Computed properties of BaCaCo2Si2 (P4mm)

This crystal was derived from BaCaNi2Si2 (P4mm) by replacing Ni by Co.

Method
We optimised the atoms and lattice with plane-wave r2SCAN in VASP, keeping the symmetry. For comparison we relaxed it with PBEsol (VASP), the machine-learned potential MACE-MPA-0 and OFR2 (VASP).

Computing times, on virtual CPUs of a shared Intel Xeon server
Method | k-points | One run
r2SCAN (VASP) | 9×9×5 | not given
PBEsol (VASP) | 9×9×5 | not given
OFR2 (VASP) | 9×9×5 | not given
MACE-MPA-0 | n/a | under 1 s on 1 CPU
PBEsol+DMFT (w2dynamics) | 10×10×4 | 5.1 min on 8 CPUs
One run is the wall time to compute the 6-atom cell from scratch, at fixed geometry with those k-points, plus any analysis of its bands, orbitals and charges, which differs between methods. DMFT's k-points and times are for primitive cells, which can have fewer atoms, and one run covers its bands and all the iterations of its loop.

The properties listed below are for a state with no moment on Co. OFR2 is an orbital-free form of r2SCAN, made for metals, which takes the density's Laplacian in place of the kinetic energy density. The density of states is a broadened average over interpolated bands, and can be 20% or more from the value at the Fermi level itself.

Structure
The crystal is tetragonal (P4mm). Its primitive cell in extended XYZ format, in Å:
6
Lattice="3.8897 0 0 0 3.8897 0 0 0 8.9939" pbc="T T T"
Si 0 0 4.896
Si 1.945 1.945 7.148
Ca 1.945 1.945 3.619
Co 1.945 0 6.024
Co 0 1.945 6.024
Ba 0 0 8.981

Stability
At 0 K, MACE-MPA-0 finds no imaginary vibration in a supercell of 24 atoms.

Properties
Property | r2SCAN | PBEsol | MACE-MPA-0 | OFR2
Formation energy (eV/atom) | −0.450 | −0.532 | −0.455 | −0.501
Volume per atom (Å³) | 22.68 | 21.58 | 22.02 | 21.95
Bulk modulus (GPa) | n/a | n/a | 37 | n/a
Density of states at E_F (states/eV per atom) | 0.52 | 0.59 | n/a | 0.54

It has no band gap in r2SCAN, and the states at the Fermi level are mainly Co d. Dynamical mean-field theory (PBEsol+DMFT in w2dynamics; U = 7.3 eV and J = 0.88 eV on Co d) describes the paramagnet at 600 K. Such results depend on U and J. The paramagnet is a Fermi liquid. It has a mass enhancement of 1.1 and no large unscreened d moment.